Relaxed structures: WRu3Ge4

One point defect at a time was put into WRu3Ge4: W vacancy; Ru-on-W antisite. The perfect cell has 32 atoms. Its lattice was held, and the atoms relaxed.

A neutral W vacancy in WRu3Ge4 (R3), 32-atom cell, relaxed in r2SCAN:
{"group": "R3", "cell": {"a": 13.84, "c": 8.435}, "sites": [["Ge", "3a", 0, 0, 0.1004], ["Ge", "9b", 0.0025, 0.5011, 0.0827], ["Ge", "9b", 0.0162, 0.631, 0.6397], ["Ge", "9b", 0.023, 0.1351, 0.634], ["Ge", "9b", 0.0354, 0.2218, 0.9688], ["Ge", "9b", 0.1788, 0.0445, 0.3078], ["Ru", "9b", 0.0034, 0.3735, 0.8767], ["Ru", "9b", 0.0423, 0.8431, 0.2006], ["Ru", "9b", 0.1303, 0.1248, 0.8737], ["Ru", "9b", 0.166, 0.707, 0.2091], ["W", "9b", 0.167, 0.8307, 0.713]]}

A neutral W vacancy in WRu3Ge4 (R3), 32-atom cell, relaxed in PBEsol:
{"group": "R3", "cell": {"a": 13.776, "c": 8.393}, "sites": [["Ge", "3a", 0, 0, 0.0998], ["Ge", "9b", 0.0022, 0.5013, 0.0834], ["Ge", "9b", 0.0162, 0.631, 0.6396], ["Ge", "9b", 0.0219, 0.1344, 0.6339], ["Ge", "9b", 0.0352, 0.2214, 0.9692], ["Ge", "9b", 0.1793, 0.0443, 0.3082], ["Ru", "9b", 0.0011, 0.3726, 0.876], ["Ru", "9b", 0.0426, 0.8435, 0.2], ["Ru", "9b", 0.1307, 0.1244, 0.8727], ["Ru", "9b", 0.164, 0.7055, 0.2083], ["W", "9b", 0.1671, 0.8311, 0.7149]]}

A neutral Ru-on-W antisite in WRu3Ge4 (R3), 32-atom cell, relaxed in r2SCAN:
{"group": "R3", "cell": {"a": 13.84, "c": 8.435}, "sites": [["Ge", "3a", 0, 0, 0.0848], ["Ge", "9b", 0.0009, 0.5005, 0.0833], ["Ge", "9b", 0.0209, 0.6344, 0.6384], ["Ge", "9b", 0.0215, 0.1349, 0.6371], ["Ge", "9b", 0.0335, 0.2206, 0.971], ["Ge", "9b", 0.1912, 0.4722, 0.9749], ["Ru", "3a", 0, 0, 0.3782], ["Ru", "9b", 0.0396, 0.3338, 0.2086], ["Ru", "9b", 0.0404, 0.8366, 0.2051], ["Ru", "9b", 0.1298, 0.1262, 0.8735], ["Ru", "9b", 0.1642, 0.7047, 0.2077], ["W", "9b", 0.167, 0.3347, 0.7127]]}

A neutral Ru-on-W antisite in WRu3Ge4 (R3), 32-atom cell, relaxed in PBEsol:
{"group": "R3", "cell": {"a": 13.776, "c": 8.393}, "sites": [["Ge", "3a", 0, 0, 0.0862], ["Ge", "9b", 0.0009, 0.5007, 0.0835], ["Ge", "9b", 0.0203, 0.634, 0.6383], ["Ge", "9b", 0.0206, 0.1342, 0.6369], ["Ge", "9b", 0.0335, 0.2201, 0.971], ["Ge", "9b", 0.1904, 0.472, 0.9752], ["Ru", "3a", 0, 0, 0.3816], ["Ru", "9b", 0.0404, 0.3357, 0.2075], ["Ru", "9b", 0.0407, 0.838, 0.2038], ["Ru", "9b", 0.1305, 0.1254, 0.8726], ["Ru", "9b", 0.1619, 0.7033, 0.2073], ["W", "9b", 0.1668, 0.3345, 0.7145]]}
